Relaxed structures: Ir2Ni

Films of Ir2Ni with (001) faces were cut to different thicknesses. Each has the bulk's composition, and bare surfaces. Indices refer to the conventional cell of the ordered crystal (Pnma). On the cubic axes of the simpler crystal in which Ni and Ir aren't told apart, (001) is of the type {110}. The in-plane lattice was held at the bulk's, and all atoms relaxed.

The (001) surface of Ir2Ni (Pnma), 3.9 Å film, spin-polarized, relaxed in r2SCAN:
6
Lattice="5.2929 0 0 0 3.7555 0 0 0 15.689" pbc="T T F"
Ir 0.707 0.939 6.624
Ni 3.354 0.939 6.619
Ir 2.031 2.817 7.844
Ir 4.677 2.817 7.844
Ni 0.707 0.939 9.07
Ir 3.354 0.939 9.065

The (001) surface of Ir2Ni (Pnma), 3.9 Å film, spin-polarized, relaxed in PBEsol:
6
Lattice="5.2744 0 0 0 3.7401 0 0 0 15.689" pbc="T T F"
Ir 0.705 0.935 6.623
Ni 3.342 0.935 6.631
Ir 2.023 2.805 7.844
Ir 4.661 2.805 7.844
Ni 0.705 0.935 9.058
Ir 3.342 0.935 9.066

The (001) surface of Ir2Ni (Pnma), 7.9 Å film, relaxed in r2SCAN:
12
Lattice="5.2929 0 0 0 3.7555 0 0 0 19.6295" pbc="T T F"
Ir 0.724 0.939 6.655
Ni 3.347 0.939 6.72
Ir 2.033 2.817 7.77
Ir 4.666 2.817 7.802
Ni 0.646 0.939 9.202
Ir 3.347 0.939 9.207
Ir 1.946 2.817 10.422
Ni 4.647 2.817 10.427
Ir 0.627 0.939 11.827
Ir 3.26 0.939 11.859
Ni 1.946 2.817 12.91
Ir 4.569 2.817 12.975

The (001) surface of Ir2Ni (Pnma), 7.9 Å film, relaxed in PBEsol:
12
Lattice="5.2744 0 0 0 3.7401 0 0 0 19.6295" pbc="T T F"
Ir 0.71 0.935 6.656
Ni 3.326 0.935 6.72
Ir 2.017 2.805 7.785
Ir 4.642 2.805 7.801
Ni 0.645 0.935 9.2
Ir 3.332 0.935 9.207
Ir 1.943 2.805 10.422
Ni 4.63 2.805 10.429
Ir 0.632 0.935 11.829
Ir 3.257 0.935 11.844
Ni 1.948 2.805 12.909
Ir 4.565 2.805 12.973

The (001) surface of Ir2Ni (Pnma), 11.8 Å film, relaxed in r2SCAN:
18
Lattice="5.2929 0 0 0 3.7555 0 0 0 23.5701" pbc="T T F"
Ir 0.729 0.939 6.626
Ni 3.36 0.939 6.702
Ir 2.037 2.817 7.768
Ir 4.67 2.817 7.778
Ni 0.658 0.939 9.169
Ir 3.352 0.939 9.197
Ir 1.929 2.817 10.443
Ni 4.62 2.817 10.511
Ir 0.617 0.939 11.761
Ir 3.263 0.939 11.81
Ni 1.973 2.817 13.059
Ir 4.575 2.817 13.127
Ir 0.705 0.939 14.373
Ni 3.304 0.939 14.401
Ir 2.024 2.817 15.792
Ir 4.684 2.817 15.802
Ni 0.713 0.939 16.869
Ir 3.375 0.939 16.944

The (001) surface of Ir2Ni (Pnma), 11.8 Å film, relaxed in PBEsol:
18
Lattice="5.2744 0 0 0 3.7401 0 0 0 23.5701" pbc="T T F"
Ir 0.718 0.935 6.638
Ni 3.341 0.935 6.71
Ir 2.023 2.805 7.789
Ir 4.649 2.805 7.785
Ni 0.658 0.935 9.173
Ir 3.339 0.935 9.205
Ir 1.931 2.805 10.448
Ni 4.608 2.805 10.511
Ir 0.626 0.935 11.764
Ir 3.263 0.935 11.806
Ni 1.971 2.805 13.059
Ir 4.568 2.805 13.122
Ir 0.702 0.935 14.365
Ni 3.296 0.935 14.397
Ir 2.011 2.805 15.785
Ir 4.66 2.805 15.781
Ni 0.704 0.935 16.86
Ir 3.355 0.935 16.932

The (001) surface of Ir2Ni (Pnma), 15.8 Å film, relaxed in r2SCAN:
24
Lattice="5.2929 0 0 0 3.7555 0 0 0 27.5106" pbc="T T F"
Ir 0.712 0.939 6.623
Ni 3.343 0.939 6.703
Ir 2.019 2.817 7.756
Ir 4.653 2.817 7.767
Ni 0.636 0.939 9.17
Ir 3.333 0.939 9.194
Ir 1.92 2.817 10.439
Ni 4.607 2.817 10.494
Ir 0.596 0.939 11.753
Ir 3.248 0.939 11.802
Ni 1.953 2.817 13.048
Ir 4.557 2.817 13.133
Ir 0.736 0.939 14.378
Ni 3.34 0.939 14.463
Ir 2.045 2.817 15.709
Ir 4.697 2.817 15.758
Ni 0.686 0.939 17.017
Ir 3.372 0.939 17.072
Ir 1.96 2.817 18.317
Ni 4.656 2.817 18.341
Ir 0.64 0.939 19.744
Ir 3.274 0.939 19.754
Ni 1.95 2.817 20.808
Ir 4.581 2.817 20.887

The (001) surface of Ir2Ni (Pnma), 15.8 Å film, relaxed in PBEsol:
24
Lattice="5.2744 0 0 0 3.7401 0 0 0 27.5106" pbc="T T F"
Ir 0.698 0.935 6.64
Ni 3.321 0.935 6.715
Ir 2.002 2.805 7.784
Ir 4.628 2.805 7.78
Ni 0.635 0.935 9.179
Ir 3.318 0.935 9.206
Ir 1.919 2.805 10.451
Ni 4.593 2.805 10.502
Ir 0.605 0.935 11.764
Ir 3.247 0.935 11.803
Ni 1.948 2.805 13.051
Ir 4.548 2.805 13.132
Ir 0.727 0.935 14.378
Ni 3.327 0.935 14.459
Ir 2.027 2.805 15.708
Ir 4.67 2.805 15.747
Ni 0.681 0.935 17.008
Ir 3.355 0.935 17.06
Ir 1.956 2.805 18.305
Ni 4.639 2.805 18.332
Ir 0.646 0.935 19.73
Ir 3.272 0.935 19.727
Ni 1.953 2.805 20.795
Ir 4.577 2.805 20.87
